Computed properties of Ti3TaCo4Si4 (Pmm2)

Ti3TaCo4Si4 was built from Ti3TaCo4Al4 (Pmm2; itself made from TiAl2 by substitution) by replacing Al by Si.

The geometry is from PBEsol (our DFT code, 420 eV cutoff) under symmetry constraints. Single-point runs followed with the hybrid HISS (our DFT code) and r2SCAN (VASP). Values from the machine-learned potential MACE-MPA-0 follow a separate relaxation.

Computing times, on virtual CPUs of a shared AMD EPYC server
Method | k-points | One run
PBEsol (our DFT code) | 9×9×3 | 84 s on 1 CPU
r2SCAN (VASP) | 9×9×3 | not given
HISS (our DFT code) | 9×9×3 | 2.4 min on 6 CPUs
MACE-MPA-0 | n/a | under 1 s on 1 CPU
One run is the wall time to compute the 12-atom cell from scratch, at fixed geometry with those k-points, plus any analysis of its bands, orbitals and charges, which differs between methods.

The properties listed below are for a state with no moment on Co. HISS tends to make a metal's bands too wide and its moments too large, so a GGA is often nearer to measurement. HISS is a doubly range-separated hybrid on PBE, with exact exchange only at middle range. The density of states is a broadened average over interpolated bands, and can be 20% or more from the value at the Fermi level itself.

The crystal is orthorhombic (Pmm2). Its primitive cell in POSCAR format:
Ti3TaCo4Si4
1.0
-3.3502 0 0
0 -3.7378 0
0 0 12.1755
Si Ti Co Ta
4 3 4 1
Direct
0 0.5 0.0117
0.5 0.5 0.7988
0 0 0.5059
0 0.5 0.3272
0.5 0 0.3482
0.5 0 0.6566
0 0 0.1694
0.5 0 0.0219
0.5 0.5 0.1684
0.5 0.5 0.4918
0 0.5 0.6524
0 0 0.8479

At 0 K, MACE-MPA-0 finds it unstable, with imaginary vibration in a supercell of 48 atoms (down to 42i cm⁻¹).

Property | Method and value
Formation energy (eV/atom) | PBEsol gives −0.521, MACE-MPA-0 gives −0.461
Volume per atom (Å³) | PBEsol gives 12.71, MACE-MPA-0 gives 12.92
Bulk modulus (GPa) | MACE-MPA-0 gives 184
Density of states within 0.4 eV of E_F (states/eV per atom) | PBEsol gives 0.84, HISS gives 0.42, r2SCAN gives 0.77

It has no band gap in PBEsol, and the states at the Fermi level are mainly Co d and Ti d. It has none in HISS either. The hybrid HSE06 in our DFT code has no result, as it relaxes the parent to another structure.